Relaxed structures: TiNiSi2

Films of TiNiSi2 with (100) faces were cut to different thicknesses. Each has the bulk's composition, and bare surfaces. Indices refer to the conventional cell of the ordered crystal (Pmn21). The in-plane lattice was held at the bulk's, and all atoms relaxed.

TiNiSi2 (Pmn21), relaxed in PBEsol (VASP):
{"group": "Pmn2_1", "cell": {"a": 3.784, "b": 5.434, "c": 4.94}, "sites": [["Ni", "2a", 0, 0.6036, 0.1344], ["Si", "2a", 0, 0.2275, 0.8556], ["Si", "2a", 0, 0.6509, 0.6456], ["Ti", "2a", 0, 0.0915, 0.3643]]}

The (100) surface of TiNiSi2 (Pmn21), 3.8 Å film, relaxed in PBEsol (VASP):
8
Lattice="5.4337 0 0 0 4.9401 0 0 0 14.8919" pbc="T T F"
Si 3.363 2.974 6.316
Si 1.362 4.37 6.427
Ni 3.281 0.641 6.514
Ti 0.568 1.895 6.799
Ti 4.866 4.365 8.092
Ni 2.153 3.112 8.378
Si 4.071 1.9 8.465
Si 2.071 0.504 8.576

The (100) surface of TiNiSi2 (Pmn21), 5.7 Å film, relaxed in PBEsol (VASP):
12
Lattice="5.4337 0 0 0 4.9401 0 0 0 16.7838" pbc="T T F"
Si 3.488 3.069 6.359
Si 1.324 4.31 6.359
Ni 3.287 0.638 6.568
Ti 0.505 1.868 6.71
Si 1.908 0.594 8.392
Si 4.095 1.832 8.392
Ni 2.139 3.167 8.392
Ti 4.933 4.279 8.392
Ti 0.505 1.868 10.073
Ni 3.287 0.638 10.216
Si 3.488 3.069 10.424
Si 1.324 4.31 10.425

The (100) surface of TiNiSi2 (Pmn21), 7.6 Å film, relaxed in PBEsol (VASP):
16
Lattice="5.4337 0 0 0 4.9401 0 0 0 18.6756" pbc="T T F"
Si 3.457 3.051 6.367
Si 1.334 4.321 6.381
Ni 3.264 0.66 6.559
Ti 0.516 1.888 6.68
Ti 4.952 4.246 8.339
Si 1.894 0.675 8.395
Si 4.156 1.772 8.389
Ni 2.15 3.148 8.414
Ni 3.283 0.678 10.262
Ti 0.482 1.776 10.337
Si 3.54 3.145 10.28
Si 1.278 4.242 10.286
Ti 4.918 4.358 11.996
Ni 2.17 3.13 12.116
Si 1.977 0.581 12.309
Si 4.099 1.851 12.294

The (100) surface of TiNiSi2 (Pmn21), 9.5 Å film, relaxed in PBEsol (VASP):
20
Lattice="5.4337 0 0 0 4.9401 0 0 0 20.5675" pbc="T T F"
Si 3.469 3.041 6.359
Si 1.338 4.323 6.385
Ni 3.272 0.656 6.566
Ti 0.513 1.88 6.7
Ti 4.94 4.269 8.305
Si 1.906 0.666 8.403
Si 4.141 1.79 8.396
Ni 2.161 3.164 8.416
Ni 3.296 0.637 10.284
Ti 0.467 1.774 10.284
Si 3.575 3.204 10.284
Si 1.202 4.209 10.284
Si 1.906 0.666 12.164
Si 4.141 1.79 12.171
Ni 2.161 3.164 12.151
Ti 4.94 4.269 12.263
Ti 0.513 1.88 13.867
Ni 3.272 0.656 14.002
Si 3.469 3.041 14.209
Si 1.338 4.323 14.183
